Relaxed structures: ZnPbTi4N2

Biaxial strain was applied to ZnPbTi4N2 in the (0001) plane. Positive strain is tensile. Indices refer to the conventional cell of the ordered crystal (P-6m2). The atoms and the rest of the lattice relaxed, so that the only stress is the imposed one.

ZnPbTi4N2 (P-6m2), relaxed in r2SCAN (our DFT code):
{"group": "P-6m2", "cell": {"a": 3.099, "c": 13.496}, "sites": [["N", "2h", "1/3", "2/3", 0.2403], ["Pb", "1f", "2/3", "1/3", 0.5], ["Ti", "2g", 0, 0, 0.3221], ["Ti", "2i", "2/3", "1/3", 0.1609], ["Zn", "1a", 0, 0, 0]]}

ZnPbTi4N2 (P-6m2), relaxed in PBEsol (our DFT code):
{"group": "P-6m2", "cell": {"a": 3.082, "c": 13.385}, "sites": [["N", "2h", "1/3", "2/3", 0.2404], ["Pb", "1f", "2/3", "1/3", 0.5], ["Ti", "2g", 0, 0, 0.3215], ["Ti", "2i", "2/3", "1/3", 0.1612], ["Zn", "1a", 0, 0, 0]]}

ZnPbTi4N2 (P-6m2), relaxed in LDA (VASP):
{"group": "P-6m2", "cell": {"a": 3.065, "c": 13.239}, "sites": [["N", "2h", "1/3", "2/3", 0.2397], ["Pb", "1f", "2/3", "1/3", 0.5], ["Ti", "2g", 0, 0, 0.321], ["Ti", "2i", "2/3", "1/3", 0.1602], ["Zn", "1a", 0, 0, 0]]}

ZnPbTi4N2 (P-6m2), relaxed in r2SCAN+SOC (our DFT code):
{"group": "P-6m2", "cell": {"a": 3.1, "c": 13.466}, "sites": [["N", "2h", "1/3", "2/3", 0.2409], ["Pb", "1f", "2/3", "1/3", 0.5], ["Ti", "2g", 0, 0, 0.3225], ["Ti", "2i", "2/3", "1/3", 0.1612], ["Zn", "1a", 0, 0, 0]]}

ZnPbTi4N2 (P-6m2), relaxed in HSE06 (our DFT code):
{"group": "P-6m2", "cell": {"a": 3.09, "c": 13.477}, "sites": [["N", "2h", "1/3", "2/3", 0.2422], ["Pb", "1f", "2/3", "1/3", 0.5], ["Ti", "2g", 0, 0, 0.3229], ["Ti", "2i", "2/3", "1/3", 0.1641], ["Zn", "1a", 0, 0, 0]]}

ZnPbTi4N2 (P-6m2), -0.8% biaxial strain in the (0001) plane, relaxed in r2SCAN (our DFT code):
{"group": "P-6m2", "cell": {"a": 3.074, "c": 13.594}, "sites": [["N", "2h", "1/3", "2/3", 0.2398], ["Pb", "1f", "2/3", "1/3", 0.5], ["Ti", "2g", 0, 0, 0.3227], ["Ti", "2i", "2/3", "1/3", 0.1601], ["Zn", "1a", 0, 0, 0]]}

ZnPbTi4N2 (P-6m2), -0.8% biaxial strain in the (0001) plane, relaxed in PBEsol (our DFT code):
{"group": "P-6m2", "cell": {"a": 3.057, "c": 13.48}, "sites": [["N", "2h", "1/3", "2/3", 0.2399], ["Pb", "1f", "2/3", "1/3", 0.5], ["Ti", "2g", 0, 0, 0.3222], ["Ti", "2i", "2/3", "1/3", 0.1604], ["Zn", "1a", 0, 0, 0]]}

ZnPbTi4N2 (P-6m2), -0.8% biaxial strain in the (0001) plane, relaxed in LDA (VASP):
{"group": "P-6m2", "cell": {"a": 3.041, "c": 13.335}, "sites": [["N", "2h", "1/3", "2/3", 0.2392], ["Pb", "1f", "2/3", "1/3", 0.5], ["Ti", "2g", 0, 0, 0.3218], ["Ti", "2i", "2/3", "1/3", 0.1593], ["Zn", "1a", 0, 0, 0]]}

ZnPbTi4N2 (P-6m2), -0.8% biaxial strain in the (0001) plane, relaxed in HSE06 (our DFT code):
{"group": "P-6m2", "cell": {"a": 3.066, "c": 13.564}, "sites": [["N", "2h", "1/3", "2/3", 0.2414], ["Pb", "1f", "2/3", "1/3", 0.5], ["Ti", "2g", 0, 0, 0.3236], ["Ti", "2i", "2/3", "1/3", 0.1632], ["Zn", "1a", 0, 0, 0]]}

ZnPbTi4N2 (P-6m2), +0.8% biaxial strain in the (0001) plane, relaxed in r2SCAN (our DFT code):
{"group": "P-6m2", "cell": {"a": 3.124, "c": 13.415}, "sites": [["N", "2h", "1/3", "2/3", 0.2408], ["Pb", "1f", "2/3", "1/3", 0.5], ["Ti", "2g", 0, 0, 0.3214], ["Ti", "2i", "2/3", "1/3", 0.1617], ["Zn", "1a", 0, 0, 0]]}

ZnPbTi4N2 (P-6m2), +0.8% biaxial strain in the (0001) plane, relaxed in PBEsol (our DFT code):
{"group": "P-6m2", "cell": {"a": 3.107, "c": 13.308}, "sites": [["N", "2h", "1/3", "2/3", 0.2408], ["Pb", "1f", "2/3", "1/3", 0.5], ["Ti", "2g", 0, 0, 0.3209], ["Ti", "2i", "2/3", "1/3", 0.1619], ["Zn", "1a", 0, 0, 0]]}

ZnPbTi4N2 (P-6m2), +0.8% biaxial strain in the (0001) plane, relaxed in LDA (VASP):
{"group": "P-6m2", "cell": {"a": 3.09, "c": 13.161}, "sites": [["N", "2h", "1/3", "2/3", 0.24], ["Pb", "1f", "2/3", "1/3", 0.5], ["Ti", "2g", 0, 0, 0.3205], ["Ti", "2i", "2/3", "1/3", 0.1608], ["Zn", "1a", 0, 0, 0]]}

ZnPbTi4N2 (P-6m2), +0.8% biaxial strain in the (0001) plane, relaxed in HSE06 (our DFT code):
{"group": "P-6m2", "cell": {"a": 3.115, "c": 13.41}, "sites": [["N", "2h", "1/3", "2/3", 0.2427], ["Pb", "1f", "2/3", "1/3", 0.5], ["Ti", "2g", 0, 0, 0.322], ["Ti", "2i", "2/3", "1/3", 0.165], ["Zn", "1a", 0, 0, 0]]}

ZnPbTi4N2 (P-6m2), +1.6% biaxial strain in the (0001) plane, relaxed in r2SCAN (our DFT code):
{"group": "P-6m2", "cell": {"a": 3.148, "c": 13.35}, "sites": [["N", "2h", "1/3", "2/3", 0.2412], ["Pb", "1f", "2/3", "1/3", 0.5], ["Ti", "2g", 0, 0, 0.3209], ["Ti", "2i", "2/3", "1/3", 0.1623], ["Zn", "1a", 0, 0, 0]]}

ZnPbTi4N2 (P-6m2), +1.6% biaxial strain in the (0001) plane, relaxed in PBEsol (our DFT code):
{"group": "P-6m2", "cell": {"a": 3.131, "c": 13.244}, "sites": [["N", "2h", "1/3", "2/3", 0.241], ["Pb", "1f", "2/3", "1/3", 0.5], ["Ti", "2g", 0, 0, 0.3205], ["Ti", "2i", "2/3", "1/3", 0.1625], ["Zn", "1a", 0, 0, 0]]}

ZnPbTi4N2 (P-6m2), +1.6% biaxial strain in the (0001) plane, relaxed in LDA (VASP):
{"group": "P-6m2", "cell": {"a": 3.114, "c": 13.094}, "sites": [["N", "2h", "1/3", "2/3", 0.2403], ["Pb", "1f", "2/3", "1/3", 0.5], ["Ti", "2g", 0, 0, 0.3201], ["Ti", "2i", "2/3", "1/3", 0.1614], ["Zn", "1a", 0, 0, 0]]}

ZnPbTi4N2 (P-6m2), +1.6% biaxial strain in the (0001) plane, relaxed in r2SCAN+SOC (our DFT code):
{"group": "P-6m2", "cell": {"a": 3.149, "c": 13.32}, "sites": [["N", "2h", "1/3", "2/3", 0.2417], ["Pb", "1f", "2/3", "1/3", 0.5], ["Ti", "2g", 0, 0, 0.3214], ["Ti", "2i", "2/3", "1/3", 0.1626], ["Zn", "1a", 0, 0, 0]]}

ZnPbTi4N2 (P-6m2), +1.6% biaxial strain in the (0001) plane, relaxed in HSE06 (our DFT code):
{"group": "P-6m2", "cell": {"a": 3.14, "c": 13.353}, "sites": [["N", "2h", "1/3", "2/3", 0.2429], ["Pb", "1f", "2/3", "1/3", 0.5], ["Ti", "2g", 0, 0, 0.3214], ["Ti", "2i", "2/3", "1/3", 0.1656], ["Zn", "1a", 0, 0, 0]]}

ZnPbTi4N2 (P-6m2), +1.6% biaxial strain in the (0001) plane, other dimensions held, relaxed in r2SCAN (our DFT code):
{"group": "P-6m2", "cell": {"a": 3.148, "c": 13.498}, "sites": [["N", "2h", "1/3", "2/3", 0.2414], ["Pb", "1f", "2/3", "1/3", 0.5], ["Ti", "2g", 0, 0, 0.3206], ["Ti", "2i", "2/3", "1/3", 0.163], ["Zn", "1a", 0, 0, 0]]}

ZnPbTi4N2 (P-6m2), +1.6% biaxial strain in the (0001) plane, other dimensions held, relaxed in PBEsol (our DFT code):
{"group": "P-6m2", "cell": {"a": 3.131, "c": 13.384}, "sites": [["N", "2h", "1/3", "2/3", 0.2412], ["Pb", "1f", "2/3", "1/3", 0.5], ["Ti", "2g", 0, 0, 0.3202], ["Ti", "2i", "2/3", "1/3", 0.1631], ["Zn", "1a", 0, 0, 0]]}

ZnPbTi4N2 (P-6m2), +1.6% biaxial strain in the (0001) plane, other dimensions held, relaxed in LDA (VASP):
{"group": "P-6m2", "cell": {"a": 3.114, "c": 13.237}, "sites": [["N", "2h", "1/3", "2/3", 0.2404], ["Pb", "1f", "2/3", "1/3", 0.5], ["Ti", "2g", 0, 0, 0.3198], ["Ti", "2i", "2/3", "1/3", 0.162], ["Zn", "1a", 0, 0, 0]]}

ZnPbTi4N2 (P-6m2), +1.6% biaxial strain in the (0001) plane, other dimensions held, relaxed in HSE06 (our DFT code):
{"group": "P-6m2", "cell": {"a": 3.14, "c": 13.473}, "sites": [["N", "2h", "1/3", "2/3", 0.2431], ["Pb", "1f", "2/3", "1/3", 0.5], ["Ti", "2g", 0, 0, 0.3211], ["Ti", "2i", "2/3", "1/3", 0.1662], ["Zn", "1a", 0, 0, 0]]}
